Computed properties of SnPbZr6O8F12 (F-43m)

This crystal was derived from PbZr3O4F6 (Fm-3m) by replacing 50% of the Pb by Sn in an ordered pattern.

Method
The geometry is from PBEsol (VASP, 520 eV cutoff) under symmetry constraints. Single-point runs followed with the hybrid HSE06@PBE (GPAW). Values from the machine-learned potential SevenNet-0 follow a separate relaxation.

Computing times, on virtual CPUs of a shared server
Method | k-points | One run
PBEsol (VASP) | 4×4×4 | not given
HSE06@PBE (GPAW) | 2×2×2 | 5.9 min on 8 CPUs
SevenNet-0 | n/a | 1.3 s on 1 CPU
One run is the wall time to compute the 28-atom cell from scratch, at fixed geometry with those k-points, plus any analysis of its bands, orbitals and charges, which differs between methods.

Spin-orbit coupling is left out of the properties listed below, though the crystal holds Pb.

Structure
data_SnPbZr6O8F12
_symmetry_space_group_name_H-M 'F-43m'
_symmetry_Int_Tables_number 216
_cell_length_a 10.887
_cell_length_b 10.887
_cell_length_c 10.887
_cell_angle_alpha 90
_cell_angle_beta 90
_cell_angle_gamma 90
loop_
_atom_site_label
_atom_site_fract_x
_atom_site_fract_y
_atom_site_fract_z
O1 0.1176 0.1176 0.1176
O2 0.1156 0.1156 0.8844
F1 0.0004 0.1641 0.6641
Zr1 0 0 0.2234
Sn1 0.25 0.25 0.25
Pb1 0.25 0.25 0.75

Zr has 4 F at 2.17 and 4 O at 2.13 to 2.15 Å; Sn has 4 O at 2.50 Å; Pb has 4 O at 2.53 Å.

Properties
Property | Method and value
Band gap (eV) | PBEsol gives 2.39, HSE06@PBE gives 3.79
Formation energy (eV/atom) | PBEsol gives −3.405, SevenNet-0 gives −3.263
Volume per atom (Å³) | PBEsol gives 11.52, SevenNet-0 gives 12.10
Bulk modulus (GPa) | SevenNet-0 gives 145
Harmonic-mean electron mass (m_e) | PBEsol gives 1.021
Harmonic-mean hole mass (m_e) | PBEsol gives 0.86

In PBEsol the gap is indirect; the valence edge is mainly O p.

Stability
At 0 K, SevenNet-0 finds no imaginary vibration at the zone centre.